Crystal record: K6CSe (R-3m)

This crystal was derived from Na6CS (R-3m; itself made from Na3As by substitution) by replacing S by Se, then replacing Na by K.

VASP relaxed the cell in PBEsol, with PBE PAW potentials (C, K_sv, Se), a 520 eV cutoff, Gaussian smearing of 0.1 eV.

Computing times, on virtual CPUs of a shared server
Method | k-points | One run
PBEsol (VASP) | 8×8×8 | 3.8 min on 4 CPUs
rSCAN (VASP) | 8×8×8 | 8 min on 8 CPUs
One run is the wall time to compute the 8-atom cell from scratch, at fixed geometry with those k-points, plus any analysis of its bands, orbitals and charges, which differs between methods.

The density of states is a broadened average over interpolated bands, and can be 20% or more from the value at the Fermi level itself. The formation energy's elemental references include diamond-cubic C.

The crystal is trigonal (R-3m). Its primitive cell in JSON:
{"lattice_angstrom": [[-5.2933, 0.0, 0.0], [2.6467, -4.5842, 0.0], [2.6467, 1.5281, 14.2272]], "species": ["C", "K", "K", "K", "K", "K", "K", "Se"], "fractional": [[0.0, 0.0, 0.0], [0.1322, 0.0661, 0.1983], [0.6147, 0.8073, 0.422], [0.6859, 0.343, 0.0289], [0.3141, 0.657, 0.9711], [0.3853, 0.1927, 0.578], [0.8678, 0.9339, 0.8017], [0.0, 0.5, 0.5]]}

At 0 K, local-orbital AM05 in the program SIESTA finds a vibration that is very soft or unstable. In PBEsol it is unstable against its elements.

Property | PBEsol
Formation energy (eV/atom) | 0.248
Volume per atom (Å³) | 43.15
Density of states at E_F (states/eV per atom) | 0.78

It has no band gap in PBEsol, and the states at the Fermi level are mainly C p. The machine-learned potential SevenNet-l3i5 has no result, as it relaxes the crystal to another structure.